Cd6ZnS7 (I-4m2)

The starting structure is that of CdS (F-43m), with 1/7 of the Cd replaced by Zn in one ordered arrangement.

VASP relaxed the cell in LDA, with PBE PAW potentials (S, Zn, Cd), a 450 eV cutoff, Gaussian smearing of 0.02 eV. A copy was also relaxed with the machine-learned potential PET-OMat-S+D3(BJ).

Computing times, on virtual CPUs of a shared server
Method | k-points | One run
LDA (VASP) | 6×6×6 | 3.5 min on 2 CPUs
PET-OMat-S+D3(BJ) | n/a | under 1 s on 1 CPU
One run is the wall time to compute the 14-atom cell from scratch, at fixed geometry with those k-points, plus any analysis of its bands, orbitals and charges, which differs between methods.

The formation energy's elemental references include the S8 molecule.

The crystal is tetragonal (I-4m2). Its primitive cell in extended XYZ format, in Å:
14
Lattice="0.399 -2.8166 -2.8447 0.399 -2.8166 2.8447 -19.8842 -2.8166 -2.8447" pbc="T T T"
S -3.904 -1.99 -1.422
S -6.425 -5.22 -1.422
S -9.743 -2.817 -1.422
S -12.263 -6.047 -1.422
S -15.581 -3.644 -1.422
S -18.106 -6.874 -1.422
S -0.581 -4.392 -1.422
Zn 0 0 0
Cd -2.245 -3.191 0
Cd -5.164 -3.605 -2.845
Cd -8.084 -4.018 0
Cd -11.003 -4.432 -2.845
Cd -13.922 -4.845 0
Cd -16.841 -5.259 -2.845

At 0 K, PET-OMat-S+D3(BJ) finds no imaginary vibration in a supercell of 56 atoms.

Property | Method and value
Band gap (eV) | LDA gives 1.04
Formation energy (eV/atom) | LDA gives −0.698, PET-OMat-S+D3(BJ) gives −0.703
Volume per atom (Å³) | LDA gives 23.22, PET-OMat-S+D3(BJ) gives 24.30
Bulk modulus (GPa) | PET-OMat-S+D3(BJ) gives 61
Harmonic-mean electron mass (m_e) | LDA gives 0.115

In LDA the gap is direct; the valence edge is mainly S p; the conduction edge is mainly S s and Cd s. Local-orbital PBE in the program SIESTA disagrees on the band gap, giving 1.51 eV.